Relaxed structures: LiInS2

In LiInS2, every Li atom was replaced by Na or Cu. Each began in the structure of LiInS2, and the atoms and the lattice relaxed within its symmetry.

LiInS2 (P3m1), relaxed in PBEsol (VASP):
{"group": "P3m1", "cell": {"a": 3.775, "c": 6.524}, "sites": [["In", "1b", "1/3", "2/3", 0.4272], ["Li", "1a", 0, 0, 0.9991], ["S", "1a", 0, 0, 0.6326], ["S", "1c", "2/3", "1/3", 0.1815]]}

LiInS2 (P3m1), relaxed in LDA (GPAW):
{"group": "P3m1", "cell": {"a": 3.739, "c": 6.453}, "sites": [["In", "1b", "1/3", "2/3", 0.4272], ["Li", "1a", 0, 0, 0.9989], ["S", "1a", 0, 0, 0.6332], ["S", "1c", "2/3", "1/3", 0.181]]}

LiInS2 (P3m1), relaxed in SOGGA (VASP):
{"group": "P3m1", "cell": {"a": 3.757, "c": 6.51}, "sites": [["In", "1b", "1/3", "2/3", 0.4269], ["Li", "1a", 0, 0, 0.9992], ["S", "1a", 0, 0, 0.6328], ["S", "1c", "2/3", "1/3", 0.1814]]}

LiInS2 (P3m1), relaxed in r2SCAN (VASP):
{"group": "P3m1", "cell": {"a": 3.8, "c": 6.539}, "sites": [["In", "1b", "1/3", "2/3", 0.4276], ["Li", "1a", 0, 0, 0.9992], ["S", "1a", 0, 0, 0.6323], ["S", "1c", "2/3", "1/3", 0.1813]]}

LiInS2 (P3m1), relaxed in HSEsol (VASP):
{"group": "P3m1", "cell": {"a": 3.759, "c": 6.495}, "sites": [["In", "1b", "1/3", "2/3", 0.4275], ["Li", "1a", 0, 0, 0.9984], ["S", "1a", 0, 0, 0.6313], ["S", "1c", "2/3", "1/3", 0.1831]]}

NaInS2 (P3m1), unstable to distortion according to a learned potential, relaxed in LDA (GPAW):
{"group": "P3m1", "cell": {"a": 3.796, "c": 7.092}, "sites": [["In", "1b", "1/3", "2/3", 0.4268], ["Na", "1a", 0, 0, 0.9869], ["S", "1a", 0, 0, 0.6141], ["S", "1c", "2/3", "1/3", 0.2126]]}

NaInS2 (P3m1), unstable to distortion according to a learned potential, relaxed in SOGGA (VASP):
{"group": "P3m1", "cell": {"a": 3.821, "c": 7.186}, "sites": [["In", "1b", "1/3", "2/3", 0.4268], ["Na", "1a", 0, 0, 0.9864], ["S", "1a", 0, 0, 0.6129], ["S", "1c", "2/3", "1/3", 0.2144]]}

NaInS2 (P3m1), unstable to distortion according to a learned potential, relaxed in r2SCAN (VASP):
{"group": "P3m1", "cell": {"a": 3.862, "c": 7.184}, "sites": [["In", "1b", "1/3", "2/3", 0.427], ["Na", "1a", 0, 0, 0.9881], ["S", "1a", 0, 0, 0.6132], ["S", "1c", "2/3", "1/3", 0.2121]]}

NaInS2 (P3m1), unstable to distortion according to a learned potential, relaxed in HSEsol (VASP):
{"group": "P3m1", "cell": {"a": 3.82, "c": 7.16}, "sites": [["In", "1b", "1/3", "2/3", 0.4272], ["Na", "1a", 0, 0, 0.9864], ["S", "1a", 0, 0, 0.6119], ["S", "1c", "2/3", "1/3", 0.215]]}

CuInS2 (P3m1), unstable to distortion according to a learned potential, relaxed in PBEsol (VASP):
{"group": "P3m1", "cell": {"a": 3.752, "c": 6.203}, "sites": [["Cu", "1a", 0, 0, 0.0032], ["In", "1b", "1/3", "2/3", 0.4315], ["S", "1a", 0, 0, 0.6492], ["S", "1c", "2/3", "1/3", 0.1564]]}

CuInS2 (P3m1), unstable to distortion according to a learned potential, relaxed in LDA (GPAW):
{"group": "P3m1", "cell": {"a": 3.713, "c": 6.142}, "sites": [["Cu", "1a", 0, 0, 0.0036], ["In", "1b", "1/3", "2/3", 0.4317], ["S", "1a", 0, 0, 0.6496], ["S", "1c", "2/3", "1/3", 0.1556]]}

CuInS2 (P3m1), unstable to distortion according to a learned potential, relaxed in SOGGA (VASP):
{"group": "P3m1", "cell": {"a": 3.735, "c": 6.169}, "sites": [["Cu", "1a", 0, 0, 0.0046], ["In", "1b", "1/3", "2/3", 0.4307], ["S", "1a", 0, 0, 0.6495], ["S", "1c", "2/3", "1/3", 0.1556]]}

CuInS2 (P3m1), unstable to distortion according to a learned potential, relaxed in r2SCAN (VASP):
{"group": "P3m1", "cell": {"a": 3.776, "c": 6.262}, "sites": [["Cu", "1a", 0, 0, 0.9996], ["In", "1b", "1/3", "2/3", 0.4319], ["S", "1a", 0, 0, 0.6473], ["S", "1c", "2/3", "1/3", 0.1616]]}

CuInS2 (P3m1), unstable to distortion according to a learned potential, relaxed in HSEsol (VASP):
{"group": "P3m1", "cell": {"a": 3.733, "c": 6.224}, "sites": [["Cu", "1a", 0, 0, 0.9991], ["In", "1b", "1/3", "2/3", 0.4311], ["S", "1a", 0, 0, 0.6442], ["S", "1c", "2/3", "1/3", 0.1661]]}
